Relaxed structures: NaIn2GaF6

In NaIn2GaF6, a fraction x of the In atoms was replaced by K. Every composition used one cell of 10 atoms with 2 of these sites, and the atoms and the lattice relaxed.

NaIn2GaF6 (Fm-3m), relaxed in LDA (our DFT code):
{"group": "Fm-3m", "cell": {"a": 8.207}, "sites": [["F", "24e", 0, 0, 0.2701], ["Ga", "4b", 0, 0, 0.5], ["In", "8c", 0.25, 0.25, 0.25], ["Na", "4a", 0, 0, 0]]}

NaIn2GaF6 (Fm-3m), relaxed in MS1 (VASP):
{"group": "Fm-3m", "cell": {"a": 8.476}, "sites": [["F", "24e", 0, 0, 0.2735], ["Ga", "4b", 0, 0, 0.5], ["In", "8c", 0.25, 0.25, 0.25], ["Na", "4a", 0, 0, 0]]}

NaKInGaF6 (F-43m), relaxed in PBEsol (Quantum ESPRESSO):
{"group": "F-43m", "cell": {"a": 8.333}, "sites": [["F", "24f", 0, 0, 0.271], ["Ga", "4b", 0, 0, 0.5], ["In", "4c", 0.25, 0.25, 0.25], ["K", "4d", 0.25, 0.25, 0.75], ["Na", "4a", 0, 0, 0]]}

NaKInGaF6 (F-43m), relaxed in LDA (our DFT code):
{"group": "F-43m", "cell": {"a": 8.13}, "sites": [["F", "24f", 0, 0, 0.2687], ["Ga", "4b", 0, 0, 0.5], ["In", "4c", 0.25, 0.25, 0.25], ["K", "4d", 0.25, 0.25, 0.75], ["Na", "4a", 0, 0, 0]]}

NaKInGaF6 (F-43m), relaxed in MS1 (VASP):
{"group": "F-43m", "cell": {"a": 8.385}, "sites": [["F", "24f", 0, 0, 0.2716], ["Ga", "4b", 0, 0, 0.5], ["In", "4c", 0.25, 0.25, 0.25], ["K", "4d", 0.25, 0.25, 0.75], ["Na", "4a", 0, 0, 0]]}

NaK2GaF6 (Fm-3m), relaxed in r2SCAN (our DFT code):
{"group": "Fm-3m", "cell": {"a": 8.215}, "sites": [["F", "24e", 0, 0, 0.2696], ["Ga", "4b", 0, 0, 0.5], ["K", "8c", 0.25, 0.25, 0.25], ["Na", "4a", 0, 0, 0]]}

NaK2GaF6 (Fm-3m), relaxed in PBEsol (Quantum ESPRESSO):
{"group": "Fm-3m", "cell": {"a": 8.268}, "sites": [["F", "24e", 0, 0, 0.2699], ["Ga", "4b", 0, 0, 0.5], ["K", "8c", 0.25, 0.25, 0.25], ["Na", "4a", 0, 0, 0]]}

NaK2GaF6 (Fm-3m), relaxed in LDA (our DFT code):
{"group": "Fm-3m", "cell": {"a": 8.046}, "sites": [["F", "24e", 0, 0, 0.2672], ["Ga", "4b", 0, 0, 0.5], ["K", "8c", 0.25, 0.25, 0.25], ["Na", "4a", 0, 0, 0]]}

NaK2GaF6 (Fm-3m), relaxed in MS1 (VASP):
{"group": "Fm-3m", "cell": {"a": 8.288}, "sites": [["F", "24e", 0, 0, 0.2699], ["Ga", "4b", 0, 0, 0.5], ["K", "8c", 0.25, 0.25, 0.25], ["Na", "4a", 0, 0, 0]]}
